Magnetic moments of BaNiInF7 (C2/c)

The starting structure is that of BaCuInF7 (C2/c), with Cu replaced by Ni.

Method
VASP relaxed the atoms and the lattice in PBE+U, with PBE PAW potentials (F, Ni_pv, In_d, Ba_sv_GW), a 520 eV cutoff, Gaussian smearing of 0.05 eV, U = 6.2 eV on Ni d and 4×4×4 k-points along the computed cell's own vectors. r2SCAN was run once at that geometry, with no U, from the same starting spins. The spins are collinear and spin–orbit coupling is left out, so no moment has an orbital part. An atom's moment is the part within a sphere round it, so the atoms' moments needn't add up to the cell's. In a test, such moments on V to Ni lay typically 0.2 to 0.4 μB from measured ordered moments. In a test, a search of spin orders like the one below ended with antiparallel spins for three in four known antiferromagnets, and with parallel ones for seven in eight ferromagnets.

Computing times, on virtual CPUs of a shared Intel Xeon server
Method | k-points | Work | Runs | Total CPU time
PBE+U (VASP) | 4×4×4 | 1 cell of 20 atoms, relaxed | 3 | 4.7 h
r2SCAN (VASP) | 4×4×4 | 1 cell of 20 atoms, fixed geometry | 1 | 2.3 h
A total includes any relaxation, mostly from another method's geometry, and further runs for band edges, spin states, other properties or references, whose cells and meshes can differ.

The PBE+U formation energy is against the pure elements, each relaxed by the same method but with no U on Ni. It includes the fitted corrections of Wang et al. (2021) that the Materials Project uses: −0.462 eV for each F and −2.541 eV for each Ni. In a test on known compounds, such values lay typically 0.05 eV per atom from measured enthalpies, and over 0.18 in one case of ten. It doesn't show whether the crystal is stable against other compounds.

Structure
The crystal is monoclinic (C2/c). Its 20-atom cell in extended XYZ format, in Å:
20
Lattice="4.8636 -4.8436 -0.1199 4.8636 4.8436 -0.1199 -4.7195 0 6.2963" pbc="T T T"
F 1.355 -1.16 1.113
F -1.005 1.16 4.262
F 3.653 1.16 4.943
F 6.013 -1.16 1.795
F 3.684 -3.64 1.454
F 1.324 3.64 4.602
F 5.927 1.073 -0.036
F -0.919 -1.073 6.092
F 3.567 -1.073 3.112
F 1.07 -3.406 3.162
F 3.43 3.406 0.014
F 1.578 -3.406 6.043
F 1.44 1.073 2.944
F 3.937 3.406 2.895
Ni 2.432 -2.422 -0.06
Ni 0.072 2.422 3.088
In -2.36 0 3.148
In 0 0 0
Ba 1.324 -1.034 4.602
Ba 3.684 1.034 1.454

Spin moments in μB, in the same order of atoms:
PBE+U: 0.02 0.02 0.02 0.02 0.03 0.03 0.02 0.02 0.02 0.00 0.00 0.00 0.02 0.00 1.84 1.84 0.00 0.00 0.00 0.00
r2SCAN: 0.04 0.04 0.04 0.04 0.04 0.04 0.04 0.04 0.04 0.00 0.00 0.00 0.04 0.00 1.76 1.76 0.00 0.00 0.00 0.00

Results
Net spin moment of the 20-atom cell: PBE+U gives 4.00 μB, r2SCAN gives 4.00 μB
Formation energy: PBE+U gives −3.081 eV/atom
Volume: PBE+U gives 14.56 Å³ per atom

In PBE+U the state given has parallel spins, and a gap at the computed k-points. Its spins started with sizes of 3 μB on Ni. The crystal was first relaxed from a start with parallel spins, and one other pattern of signs was then tried at that geometry. The first state is the one given. The other had antiparallel spins that cancel, and lay within 1 meV per atom of Ni of it, above or below. So small a difference leaves the true order open. The relaxation kept the symmetry of the atoms and their starting spins. Any distortions of under 0.02 Å were then averaged out.